Relaxed structures: Rb2LiNiF6

In Rb2LiNiF6, the spins of the Ni atoms were started parallel, alternating in sign from one plane of Ni to the next, or absent. The atoms, the lattice and the sizes of the moments relaxed in each state.

Rb2LiNiF6 (Fm-3m), spins ferromagnetic, unstable to distortion according to a learned potential, relaxed in PBEsol (VASP):
{"group": "Fm-3m", "cell": {"a": 8.081}, "sites": [["F", "24e", 0, 0, 0.2656], ["Li", "4a", 0, 0, 0], ["Ni", "4b", 0, 0, 0.5], ["Rb", "8c", 0.25, 0.25, 0.25]]}

Rb2LiNiF6 (Fm-3m), spins ferromagnetic, unstable to distortion according to a learned potential, relaxed in LDA (GPAW):
{"group": "Fm-3m", "cell": {"a": 7.907}, "sites": [["F", "24e", 0, 0, 0.2639], ["Li", "4a", 0, 0, 0], ["Ni", "4b", 0, 0, 0.5], ["Rb", "8c", 0.25, 0.25, 0.25]]}

Rb2LiNiF6 (started in Fm-3m), spins alternating (001) planes, relaxed in PBEsol (VASP):
{"group": "I4/mmm", "cell": {"a": 5.679, "c": 8.239}, "sites": [["F", "4e", 0, 0, 0.2803], ["F", "8h", 0.2415, 0.2415, 0.5], ["Li", "2a", 0, 0, 0], ["Ni", "2b", 0, 0, 0.5], ["Rb", "4d", 0, 0.5, 0.25]]}

Rb2LiNiF6 (started in Fm-3m), spins alternating (111) planes, relaxed in PBEsol (VASP):
{"group": "R-3m", "cell": {"a": 5.71, "c": 14.023}, "sites": [["F", "18h", 0.0201, 0.5101, 0.2445], ["Li", "3a", 0, 0, 0], ["Ni", "3b", 0, 0, 0.5], ["Rb", "6c", 0, 0, 0.2502]]}

Rb2LiNiF6 (Fm-3m), no spin, relaxed in PBEsol (VASP):
{"group": "Fm-3m", "cell": {"a": 8.08}, "sites": [["F", "24e", 0, 0, 0.2656], ["Li", "4a", 0, 0, 0], ["Ni", "4b", 0, 0, 0.5], ["Rb", "8c", 0.25, 0.25, 0.25]]}

Rb2LiNiF6 (Fm-3m), no spin, relaxed in LDA (GPAW):
{"group": "Fm-3m", "cell": {"a": 7.906}, "sites": [["F", "24e", 0, 0, 0.2638], ["Li", "4a", 0, 0, 0], ["Ni", "4b", 0, 0, 0.5], ["Rb", "8c", 0.25, 0.25, 0.25]]}
